Relaxed structures: HfReS2Te2

Films of HfReS2Te2 with (110) faces were cut to different thicknesses. Each has the bulk's composition, and bare surfaces. Indices refer to the conventional cell of the ordered crystal (Imm2). The in-plane lattice was held at the bulk's, and all atoms relaxed.

The (110) surface of HfReS2Te2 (Imm2), 5.3 Å film, relaxed in PBE (VASP):
12
Lattice="7.558 -0.0002 0 -0.0137 7.558 0 0 0 15.9459" pbc="T T F"
Te 0.273 5.53 5.816
S 4.124 6.015 6.431
S 4.253 2.453 6.675
Te 0.178 2.342 6.806
Re 5.774 4.281 7.025
Hf 2.564 4.146 7.153
Hf 4.661 6.247 8.792
Re 4.532 3.037 8.921
Te 6.475 1.079 9.14
S 6.357 4.562 9.271
S 2.795 4.684 9.515
Te 3.287 0.978 10.13

The (110) surface of HfReS2Te2 (Imm2), 10.5 Å film, relaxed in PBE (VASP):
24
Lattice="7.558 -0.0002 0 -0.0137 7.558 0 0 0 21.2106" pbc="T T F"
Te 0.273 5.297 5.634
S 4.174 6.107 6.599
Te 0.202 2.468 6.736
S 4.308 2.468 6.669
Hf 2.653 4.194 7.071
Re 5.733 4.321 7.079
Re 4.59 3.069 8.995
Te 6.453 1.005 9.146
Hf 4.662 6.15 9.056
S 6.488 4.535 9.287
Te 2.805 0.922 9.416
S 2.721 4.608 9.432
S 1.057 2.94 11.779
Te 4.743 2.864 11.794
S 1.123 6.732 11.924
Te 4.653 6.773 12.064
Hf 7.077 0.997 12.154
Re 2.6 1.075 12.216
Hf 1.471 3.01 14.139
Re 1.335 7.487 14.131
S 3.2 1.358 14.542
Te 3.193 5.464 14.474
S 7.119 1.485 14.611
Te 0.364 5.388 15.577

The (110) surface of HfReS2Te2 (Imm2), 15.8 Å film, relaxed in PBE (VASP):
36
Lattice="7.558 -0.0002 0 -0.0137 7.558 0 0 0 26.4753" pbc="T T F"
Te 0.31 5.434 5.658
S 4.208 6.169 6.565
Te 0.234 2.526 6.721
S 4.338 2.551 6.668
Hf 2.681 4.271 7.07
Re 5.785 4.397 7.055
Re 4.638 3.135 8.996
Hf 4.728 6.229 9.012
Te 6.55 1.073 9.072
S 6.533 4.595 9.267
Te 2.862 1.001 9.449
S 2.786 4.677 9.435
Te 4.795 2.899 11.793
S 1.232 6.742 11.929
Te 4.81 6.884 11.912
S 1.193 2.982 11.957
Hf 7.224 1.04 12.062
Re 2.661 1.082 12.265
Re 1.426 7.417 14.21
Hf 1.476 2.854 14.413
S 3.335 1.278 14.546
S 7.095 1.323 14.518
Te 3.186 5.257 14.563
Te 7.171 5.279 14.682
Te 1.507 7.215 17.026
S 5.39 7.285 17.04
S 5.478 3.538 17.209
Te 1.442 3.527 17.403
Hf 3.841 5.34 17.463
Re 6.934 5.435 17.479
Re 5.675 4.286 19.421
Hf 5.796 7.391 19.405
Te 7.549 2.283 19.755
S 7.519 5.737 19.808
S 3.9 5.861 19.91
Te 4.642 2.202 20.818
